Relaxed structures: Zn3SeTe2

One point defect at a time was put into Zn3SeTe2: Se vacancy; Te-on-Se antisite; Te vacancy. The perfect cell has 30 atoms. Its lattice was held, and the atoms relaxed.

A neutral Te-on-Se antisite in Zn3SeTe2 (I-4m2), 30-atom cell, relaxed in PBEsol:
{"group": "I-4", "cell": {"a": 9.389, "c": 17.689}, "sites": [["Se", "8g", 0.0948, 0.2008, 0.2501], ["Te", "2d", 0, 0.5, 0.75], ["Te", "4f", 0, 0.5, 0.0873], ["Te", "8g", 0.1018, 0.1985, 0.9135], ["Te", "8g", 0.1027, 0.1975, 0.5864], ["Zn", "2a", 0, 0, 0], ["Zn", "4e", 0, 0, 0.3255], ["Zn", "8g", 0.0973, 0.6987, 0.5011], ["Zn", "8g", 0.1026, 0.6984, 0.1748], ["Zn", "8g", 0.1053, 0.7119, 0.8289]]}

A neutral Te vacancy in Zn3SeTe2 (I-4m2), 30-atom cell, relaxed in PBEsol:
29
Lattice="0 2.9691 -8.9073 0 -8.9073 -2.9691 -8.8447 -5.9382 2.9691" pbc="T T T"
Zn -3.112 -2.953 -8.877
Zn -0.108 -0.002 -8.906
Te -1.517 -4.491 -7.494
Se -4.427 -7.41 -7.428
Se -4.463 -1.436 -7.425
Te -1.534 1.566 -7.396
Zn -8.69 -11.278 -6.54
Zn -5.53 -3.21 -6.181
Zn -3.021 -5.94 -5.937
Zn -3.055 0.015 -5.941
Zn -0.026 -3.157 -5.817
Zn -5.53 -8.67 -5.692
Te -1.53 -1.486 -4.452
Se -4.463 -10.444 -4.448
Te -7.399 -7.48 -4.407
Te -1.517 -7.389 -4.379
Se -4.427 -4.47 -4.446
Zn -0.026 0.184 -3.087
Zn -5.924 -11.878 -2.968
Zn -3.112 -8.927 -2.996
Zn -3.055 -2.988 -2.964
Zn -5.849 -5.927 -2.923
Te -7.423 -4.221 -1.729
Se -4.476 -7.425 -1.483
Te -1.534 -4.539 -1.508
Te -7.423 -10.628 -1.237
Zn -5.849 -8.923 -0.043
Zn -8.69 -12.479 0.605
Te -7.399 -7.37 1.441
